Relaxed structures: BaCO3

In BaCO3, every Ba atom was replaced by Ca or Sr. Each began in the structure of BaCO3, and the atoms and the lattice relaxed within its symmetry.

BaCO3 (Imm2), relaxed in PBEsol (Quantum ESPRESSO):
{"group": "Imm2", "cell": {"a": 4.105, "b": 7.176, "c": 5.384}, "sites": [["Ba", "2a", 0, 0, 0.0029], ["C", "2b", 0, 0.5, 0.9389], ["O", "2b", 0, 0.5, 0.1773], ["O", "4d", 0, 0.346, 0.8115]]}

BaCO3 (Imm2), relaxed in WC (GPAW):
{"group": "Imm2", "cell": {"a": 4.11, "b": 7.184, "c": 5.388}, "sites": [["Ba", "2a", 0, 0, 0.0025], ["C", "2b", 0, 0.5, 0.9389], ["O", "2b", 0, 0.5, 0.1771], ["O", "4d", 0, 0.3463, 0.8118]]}

BaCO3 (Imm2), relaxed in rMS-RPBEl (VASP):
{"group": "Imm2", "cell": {"a": 4.223, "b": 7.34, "c": 5.487}, "sites": [["Ba", "2a", 0, 0, 0.9978], ["C", "2b", 0, 0.5, 0.9397], ["O", "2b", 0, 0.5, 0.1755], ["O", "4d", 0, 0.3483, 0.8145]]}

BaCO3 (Imm2), relaxed in r2SCAN+D3(BJ) (VASP):
{"group": "Imm2", "cell": {"a": 4.107, "b": 7.166, "c": 5.402}, "sites": [["Ba", "2a", 0, 0, 0.003], ["C", "2b", 0, 0.5, 0.9388], ["O", "2b", 0, 0.5, 0.1762], ["O", "4d", 0, 0.3458, 0.812]]}

BaCO3 (Imm2), relaxed in vdW-DF-C09 (SIESTA):
{"group": "Imm2", "cell": {"a": 4.071, "b": 7.111, "c": 5.354}, "sites": [["Ba", "2a", 0, 0, 0.008], ["C", "2b", 0, 0.5, 0.9383], ["O", "2b", 0, 0.5, 0.1805], ["O", "4d", 0, 0.3429, 0.8077]]}

CaCO3 (Imm2), unstable to distortion according to a learned potential, relaxed in WC (GPAW):
{"group": "Imm2", "cell": {"a": 3.554, "b": 6.622, "c": 4.99}, "sites": [["C", "2b", 0, 0.5, 0.942], ["Ca", "2a", 0, 0, 0.9952], ["O", "2b", 0, 0.5, 0.1982], ["O", "4d", 0, 0.3344, 0.8034]]}

CaCO3 (Imm2), unstable to distortion according to a learned potential, relaxed in rMS-RPBEl (VASP):
{"group": "Imm2", "cell": {"a": 3.685, "b": 6.802, "c": 5.096}, "sites": [["C", "2b", 0, 0.5, 0.9425], ["Ca", "2a", 0, 0, 0.9908], ["O", "2b", 0, 0.5, 0.1956], ["O", "4d", 0, 0.3375, 0.8066]]}

CaCO3 (Imm2), unstable to distortion according to a learned potential, relaxed in r2SCAN+D3(BJ) (VASP):
{"group": "Imm2", "cell": {"a": 3.538, "b": 6.622, "c": 4.995}, "sites": [["C", "2b", 0, 0.5, 0.9417], ["Ca", "2a", 0, 0, 0.9974], ["O", "2b", 0, 0.5, 0.197], ["O", "4d", 0, 0.3344, 0.803]]}

CaCO3 (Imm2), unstable to distortion according to a learned potential, relaxed in vdW-DF-C09 (SIESTA):
{"group": "Imm2", "cell": {"a": 3.522, "b": 6.596, "c": 4.974}, "sites": [["C", "2b", 0, 0.5, 0.9414], ["Ca", "2a", 0, 0, 0.0012], ["O", "2b", 0, 0.5, 0.2007], ["O", "4d", 0, 0.3319, 0.7994]]}

SrCO3 (Imm2), relaxed in WC (GPAW):
{"group": "Imm2", "cell": {"a": 3.809, "b": 6.869, "c": 5.177}, "sites": [["C", "2b", 0, 0.5, 0.9404], ["O", "2b", 0, 0.5, 0.1877], ["O", "4d", 0, 0.3397, 0.8073], ["Sr", "2a", 0, 0, 0.9994]]}

SrCO3 (Imm2), relaxed in rMS-RPBEl (VASP):
{"group": "Imm2", "cell": {"a": 3.941, "b": 7.053, "c": 5.288}, "sites": [["C", "2b", 0, 0.5, 0.9411], ["O", "2b", 0, 0.5, 0.1854], ["O", "4d", 0, 0.3426, 0.8107], ["Sr", "2a", 0, 0, 0.9943]]}

SrCO3 (Imm2), relaxed in r2SCAN+D3(BJ) (VASP):
{"group": "Imm2", "cell": {"a": 3.801, "b": 6.868, "c": 5.195}, "sites": [["C", "2b", 0, 0.5, 0.9401], ["O", "2b", 0, 0.5, 0.1863], ["O", "4d", 0, 0.3396, 0.8075], ["Sr", "2a", 0, 0, 0.0006]]}

SrCO3 (Imm2), relaxed in vdW-DF-C09 (SIESTA):
{"group": "Imm2", "cell": {"a": 3.773, "b": 6.829, "c": 5.166}, "sites": [["C", "2b", 0, 0.5, 0.9398], ["O", "2b", 0, 0.5, 0.19], ["O", "4d", 0, 0.337, 0.8035], ["Sr", "2a", 0, 0, 0.0053]]}

SrCO3 (Imm2), held on the lattice of BaCO3, relaxed in PBEsol (Quantum ESPRESSO):
{"group": "Imm2", "cell": {"a": 4.105, "b": 7.176, "c": 5.385}, "sites": [["C", "2b", 0, 0.5, 0.9438], ["O", "2b", 0, 0.5, 0.185], ["O", "4d", 0, 0.3453, 0.8178], ["Sr", "2a", 0, 0, 0.9776]]}

SrCO3 (Imm2), held on the lattice of BaCO3, relaxed in WC (GPAW):
{"group": "Imm2", "cell": {"a": 4.11, "b": 7.185, "c": 5.388}, "sites": [["C", "2b", 0, 0.5, 0.9439], ["O", "2b", 0, 0.5, 0.1848], ["O", "4d", 0, 0.3456, 0.8181], ["Sr", "2a", 0, 0, 0.9772]]}

SrCO3 (Imm2), held on the lattice of BaCO3, relaxed in rMS-RPBEl (VASP):
{"group": "Imm2", "cell": {"a": 4.223, "b": 7.341, "c": 5.487}, "sites": [["C", "2b", 0, 0.5, 0.9447], ["O", "2b", 0, 0.5, 0.1832], ["O", "4d", 0, 0.3477, 0.8211], ["Sr", "2a", 0, 0, 0.972]]}

SrCO3 (Imm2), held on the lattice of BaCO3, relaxed in r2SCAN+D3(BJ) (VASP):
{"group": "Imm2", "cell": {"a": 4.107, "b": 7.167, "c": 5.402}, "sites": [["C", "2b", 0, 0.5, 0.9429], ["O", "2b", 0, 0.5, 0.1827], ["O", "4d", 0, 0.3452, 0.8169], ["Sr", "2a", 0, 0, 0.9828]]}

SrCO3 (Imm2), held on the lattice of BaCO3, relaxed in vdW-DF-C09 (SIESTA):
{"group": "Imm2", "cell": {"a": 4.07, "b": 7.111, "c": 5.354}, "sites": [["C", "2b", 0, 0.5, 0.9418], ["O", "2b", 0, 0.5, 0.1864], ["O", "4d", 0, 0.3424, 0.8112], ["Sr", "2a", 0, 0, 0.9916]]}
